Relaxed structures: BaIrGa6

One point defect at a time was put into BaIrGa6: Ga vacancy (next to 5 Ga); Ga-on-Ir antisite. The perfect cell has 32 atoms. Its lattice was held, and the atoms relaxed.

A neutral Ga vacancy (next to 5 Ga) in BaIrGa6 (P4/mmm), 32-atom cell, relaxed in r2SCAN:
{"group": "I4mm", "cell": {"a": 8.813, "c": 16.5}, "sites": [["Ba", "8c", 0.2461, 0.2461, 0.2503], ["Ga", "2a", 0, 0, 0.1674], ["Ga", "2a", 0, 0, 0.6756], ["Ga", "2a", 0, 0, 0.8291], ["Ga", "4b", 0, 0.5, 0.1729], ["Ga", "4b", 0, 0.5, 0.3266], ["Ga", "8d", 0, 0.2486, 0.5835], ["Ga", "8d", 0, 0.2521, 0.9175], ["Ga", "8d", 0, 0.2524, 0.0789], ["Ga", "8d", 0, 0.2539, 0.4212], ["Ir", "8c", 0.2474, 0.2474, 0.4991]]}

A neutral Ga vacancy (next to 5 Ga) in BaIrGa6 (P4/mmm), 32-atom cell, relaxed in PBEsol:
{"group": "I4mm", "cell": {"a": 8.727, "c": 16.467}, "sites": [["Ba", "8c", 0.2472, 0.2472, 0.2501], ["Ga", "2a", 0, 0, 0.1727], ["Ga", "2a", 0, 0, 0.676], ["Ga", "2a", 0, 0, 0.8281], ["Ga", "4b", 0, 0.5, 0.1737], ["Ga", "4b", 0, 0.5, 0.3262], ["Ga", "8d", 0, 0.2488, 0.5835], ["Ga", "8d", 0, 0.2491, 0.419], ["Ga", "8d", 0, 0.2509, 0.0801], ["Ga", "8d", 0, 0.2522, 0.9173], ["Ir", "8c", 0.2478, 0.2478, 0.4993]]}

A neutral Ga-on-Ir antisite in BaIrGa6 (P4/mmm), 32-atom cell, relaxed in r2SCAN:
{"group": "I4/mmm", "cell": {"a": 8.813, "c": 16.5}, "sites": [["Ba", "4d", 0, 0.5, 0.25], ["Ba", "4e", 0, 0, 0.2493], ["Ga", "2a", 0, 0, 0], ["Ga", "16m", 0.2484, 0.2484, 0.3278], ["Ga", "16n", 0, 0.2484, 0.4191], ["Ga", "16n", 0, 0.2615, 0.0842], ["Ir", "2b", 0, 0, 0.5], ["Ir", "4c", 0, 0.5, 0]]}

A neutral Ga-on-Ir antisite in BaIrGa6 (P4/mmm), 32-atom cell, relaxed in PBEsol:
{"group": "I4/mmm", "cell": {"a": 8.727, "c": 16.467}, "sites": [["Ba", "4d", 0, 0.5, 0.25], ["Ba", "4e", 0, 0, 0.2498], ["Ga", "2a", 0, 0, 0], ["Ga", "16m", 0.2484, 0.2484, 0.3267], ["Ga", "16n", 0, 0.2487, 0.4183], ["Ga", "16n", 0, 0.2607, 0.0852], ["Ir", "2b", 0, 0, 0.5], ["Ir", "4c", 0, 0.5, 0]]}
